Computed properties of ZrAg3 (P4/nmm)

This crystal was built from TiAg3 (P4/nmm) by replacing Ti by Zr.

VASP relaxed the cell in r2SCAN, with PBE PAW potentials (Zr_sv, Ag), a 450 eV cutoff, Gaussian smearing of 0.1 eV. That geometry also served for the hybrid HSE06 (VASP). A copy was also relaxed with PBEsol (VASP) and the machine-learned potential PET-MAD-S 1.6.

Computing times, on virtual CPUs of a shared Intel Xeon server
Method | k-points | One run
r2SCAN (VASP) | 13×13×2 | 3.4 min on 2 CPUs
PBEsol (VASP) | 13×13×2 | 3.1 min on 1 CPU
OFR2 (VASP) | 13×13×2 | 3.4 min on 2 CPUs
HSE06 (VASP) | 10×10×2 | 20 min on 16 CPUs
PET-MAD-S 1.6 | n/a | under 1 s on 1 CPU
One run is the wall time to compute the 8-atom cell from scratch, at fixed geometry with those k-points, plus any analysis of its bands, orbitals and charges, which differs between methods. HSE06 (VASP) takes its exact exchange from every second k-point along each axis.

HSE06 tends to make a metal's bands too wide and its moments too large, so a GGA is often nearer to measurement. The density of states is a broadened average over interpolated bands, and can be 20% or more from the value at the Fermi level itself.

The crystal is tetragonal (P4/nmm). Its primitive cell in JSON:
{"lattice_angstrom": [[3.0203, 0.0, 0.0], [0.0, 3.0203, 0.0], [0.0, 0.0, 16.4623]], "species": ["Zr", "Zr", "Ag", "Ag", "Ag", "Ag", "Ag", "Ag"], "fractional": [[0.5, 0.0, 0.0692], [0.0, 0.5, 0.9308], [0.5, 0.0, 0.3238], [0.0, 0.5, 0.6762], [0.5, 0.0, 0.5589], [0.0, 0.5, 0.4411], [0.5, 0.0, 0.795], [0.0, 0.5, 0.205]]}

Property | r2SCAN | HSE06 | PBEsol | PET-MAD-S 1.6
Formation energy (eV/atom) | −0.026 | n/a | −0.035 | −0.028
Volume per atom (Å³) | 18.77 | n/a | 17.97 | 18.90
Bulk modulus (GPa) | n/a | n/a | n/a | 84
Density of states at E_F (states/eV per atom) | 0.47 | 0.35 | 0.47 | n/a

It has no band gap in r2SCAN, and the states at the Fermi level are mainly Zr d and Ag p. It has none in HSE06 either. The force field EAM has no result, as it relaxes the crystal to another structure.

At 0 K, PET-MAD-S 1.6 finds no imaginary vibration in a supercell of 32 atoms.